Relaxed structures: SnGeSe2

One point defect at a time was put into SnGeSe2: Sn vacancy; Ge interstitial. The perfect cell has 32 atoms. Its lattice was held, and the atoms relaxed.

SnGeSe2 (Pmc21), relaxed in rev-vdW-DF2 (VASP):
{"group": "Pmc2_1", "cell": {"a": 4.033, "b": 4.444, "c": 11.34}, "sites": [["Ge", "2b", 0.5, 0.1317, 0.6255], ["Se", "2a", 0, 0.2486, 0.1396], ["Se", "2b", 0.5, 0.2226, 0.8478], ["Sn", "2a", 0, 0.3507, 0.3871]]}

A neutral Sn vacancy in SnGeSe2 (Pmc21), 32-atom cell, relaxed in rev-vdW-DF2 (VASP):
31
Lattice="0 0 -8.888 0 -8.0655 -4.444 -11.3398 0 0" pbc="T T T"
Sn -4.44 -7.057 -11.68
Se -1.596 -7.057 -11.198
Se -9.775 -5.038 -10.773
Ge -7.301 -4.991 -10.557
Ge -1.489 -5.069 -9.494
Se -4.025 -5.043 -9.098
Se -3.919 -1.012 -9.101
Se -7.134 -7.057 -8.885
Se -7.153 -2.95 -8.806
Sn -9.892 -7.057 -8.443
Sn -9.958 -3.032 -8.363
Sn -4.321 -7.057 -7.16
Sn -4.335 -3.032 -7.178
Se -1.511 -7.057 -6.779
Se -1.525 -3.036 -6.729
Se -9.644 -5.074 -6.49
Se -9.775 -1.011 -6.329
Ge -7.301 -1.058 -6.113
Ge -7.115 -5.137 -6.032
Ge -1.36 -5.068 -5.022
Ge -1.489 -0.98 -5.05
Se -3.919 -5.037 -4.657
Se -4.025 -1.006 -4.654
Se -7.153 -3.099 -4.362
Se -7.291 -7.057 -4.321
Sn -9.958 -3.017 -3.919
Sn -4.335 -3.017 -2.734
Se -1.525 -3.013 -2.285
Se -9.644 -0.975 -2.046
Ge -7.115 -0.912 -1.588
Ge -1.36 -0.981 -0.578

A neutral Ge interstitial in SnGeSe2 (Pmc21), 32-atom cell, relaxed in rev-vdW-DF2 (VASP):
33
Lattice="0 0 -8.888 0 -8.0655 -4.444 -11.3398 0 0" pbc="T T T"
Sn -4.044 -7.327 -11.613
Se -1.351 -7.026 -10.994
Se -9.817 -4.818 -10.949
Ge -7.537 -3.745 -10.907
Ge -6.321 -5.932 -10.77
Ge -1.461 -5.018 -9.354
Se -3.991 -1.194 -9.198
Se -4.02 -5.081 -9.012
Se -7.314 -7.175 -8.832
Sn -10.097 -6.956 -8.486
Se -7.35 -2.889 -8.456
Sn -10.228 -2.911 -8.339
Sn -4.502 -7.089 -7.057
Sn -4.407 -3.079 -7.114
Se -1.654 -7.097 -6.75
Se -1.606 -3.011 -6.627
Se -9.741 -5.008 -6.515
Se -9.712 -0.868 -6.502
Ge -7.191 -1.027 -6.306
Ge -7.212 -5.057 -6.23
Ge -1.446 -5.088 -5.01
Ge -1.491 -1.011 -4.865
Se -7.339 -3.04 -4.683
Se -3.942 -5.157 -4.574
Se -4.023 -1.015 -4.573
Se -7.28 -6.859 -4.238
Sn -10.273 -2.876 -4.057
Sn -10.055 -6.905 -3.997
Sn -4.391 -3.071 -2.708
Se -1.62 -3.097 -2.292
Se -9.706 -0.934 -2.072
Ge -7.198 -1.187 -1.597
Ge -1.459 -1.054 -0.642
